Relaxed structures: Ga2AlP2As

In Ga2AlP2As, every Al atom was replaced by In or Sb. Each began in the structure of Ga2AlP2As, and the atoms and the lattice relaxed within its symmetry.

Ga2InP2As (Pmm2), relaxed in PBEsol (VASP):
{"group": "Pmm2", "cell": {"a": 3.986, "b": 3.994, "c": 17.06}, "sites": [["As", "1b", 0, 0.5, 0.4053], ["As", "1b", 0, 0.5, 0.752], ["Ga", "1a", 0, 0, 0.3231], ["Ga", "1a", 0, 0, 0.669], ["Ga", "1d", 0.5, 0.5, 0.1688], ["Ga", "1d", 0.5, 0.5, 0.8353], ["In", "1a", 0, 0, 0.0022], ["In", "1d", 0.5, 0.5, 0.502], ["P", "1b", 0, 0.5, 0.0925], ["P", "1c", 0.5, 0, 0.2459], ["P", "1c", 0.5, 0, 0.5925], ["P", "1c", 0.5, 0, 0.9115]]}

Ga2SbP2As (Pmm2), unstable to distortion according to a learned potential, relaxed in PBEsol (VASP):
{"group": "Pmm2", "cell": {"a": 3.926, "b": 3.969, "c": 18.416}, "sites": [["As", "1b", 0, 0.5, 0.3952], ["As", "1b", 0, 0.5, 0.7514], ["Ga", "1a", 0, 0, 0.3172], ["Ga", "1a", 0, 0, 0.6738], ["Ga", "1d", 0.5, 0.5, 0.1742], ["Ga", "1d", 0.5, 0.5, 0.8299], ["P", "1b", 0, 0.5, 0.102], ["P", "1c", 0.5, 0, 0.2454], ["P", "1c", 0.5, 0, 0.6023], ["P", "1c", 0.5, 0, 0.9005], ["Sb", "1a", 0, 0, 0.0029], ["Sb", "1d", 0.5, 0.5, 0.5052]]}

Ga2SbP2As (Pmm2), held on the lattice of Ga2AlP2As, relaxed in r2SCAN (VASP):
{"group": "Pmm2", "cell": {"a": 3.91, "b": 3.91, "c": 16.571}, "sites": [["As", "1c", 0.5, 0, 0.2469], ["As", "1c", 0.5, 0, 0.6064], ["Ga", "1a", 0, 0, 0.3256], ["Ga", "1a", 0, 0, 0.6851], ["Ga", "1d", 0.5, 0.5, 0.1685], ["Ga", "1d", 0.5, 0.5, 0.8275], ["P", "1b", 0, 0.5, 0.0978], ["P", "1b", 0, 0.5, 0.396], ["P", "1b", 0, 0.5, 0.7561], ["P", "1c", 0.5, 0, 0.8987], ["Sb", "1a", 0, 0, 0.9969], ["Sb", "1d", 0.5, 0.5, 0.4945]]}

Ga2SbP2As (Pmm2), held on the lattice of Ga2AlP2As, relaxed in PBEsol (VASP):
{"group": "Pmm2", "cell": {"a": 3.906, "b": 3.906, "c": 16.545}, "sites": [["As", "1b", 0, 0.5, 0.3942], ["As", "1b", 0, 0.5, 0.7532], ["Ga", "1a", 0, 0, 0.3145], ["Ga", "1a", 0, 0, 0.674], ["Ga", "1d", 0.5, 0.5, 0.1725], ["Ga", "1d", 0.5, 0.5, 0.8319], ["P", "1b", 0, 0.5, 0.1013], ["P", "1c", 0.5, 0, 0.2438], ["P", "1c", 0.5, 0, 0.6035], ["P", "1c", 0.5, 0, 0.903], ["Sb", "1a", 0, 0, 0.0032], ["Sb", "1d", 0.5, 0.5, 0.5051]]}
